PF4I (P4/nmm)

The starting structure is that of PH4Br (P4/nmm), with Br replaced by I and H replaced by F.

Method
We optimised the atoms and lattice with plane-wave PBE+D3(BJ) in VASP, keeping the symmetry. We then ran LAK (VASP) on the result.

Computing times, on virtual CPUs of a shared server
Method | k-points | One run
PBE+D3(BJ) (VASP) | 5×5×6 | 3.6 min on 1 CPU
LAK (VASP) | 5×5×6 | 11 min on 2 CPUs
One run is the wall time to compute the 12-atom cell from scratch, at fixed geometry with those k-points, plus any analysis of its bands, orbitals and charges, which differs between methods.

A machine-learned potential finds that this structure, once disturbed, distorts and gains at least 162 meV per atom. Spin-orbit coupling is left out of the properties listed below, though the crystal holds I. The formation energy's elemental references include the I2 molecule and orthorhombic P.

Properties
Property | Method and value
Band gap (eV) | PBE+D3(BJ) gives 1.94, LAK gives 2.62
Formation energy (eV/atom) | PBE+D3(BJ) gives −1.861
Volume per atom (Å³) | PBE+D3(BJ) gives 20.39
Harmonic-mean electron mass (m_e) | PBE+D3(BJ) gives 0.474

In PBE+D3(BJ) the gap is direct; the valence edge is mainly I p; the conduction edge is mainly F p and P s. Local-orbital LDA in the program CP2K disagrees on the volume per atom, giving 18.52 Å³.

Structure
The crystal is tetragonal (P4/nmm). Its primitive cell in JSON:
{"lattice_angstrom": [[6.5678, 0.0, 0.0], [0.0, 6.5678, 0.0], [0.0, 0.0, 5.6717]], "species": ["F", "F", "F", "F", "F", "F", "F", "F", "P", "P", "I", "I"], "fractional": [[0.185, 0.0, 0.8409], [0.5, 0.315, 0.8409], [0.685, 0.5, 0.1591], [0.0, 0.185, 0.1591], [0.0, 0.815, 0.1591], [0.315, 0.5, 0.1591], [0.815, 0.0, 0.8409], [0.5, 0.685, 0.8409], [0.5, 0.5, 0.0], [0.0, 0.0, 0.0], [0.5, 0.0, 0.3219], [0.0, 0.5, 0.6781]]}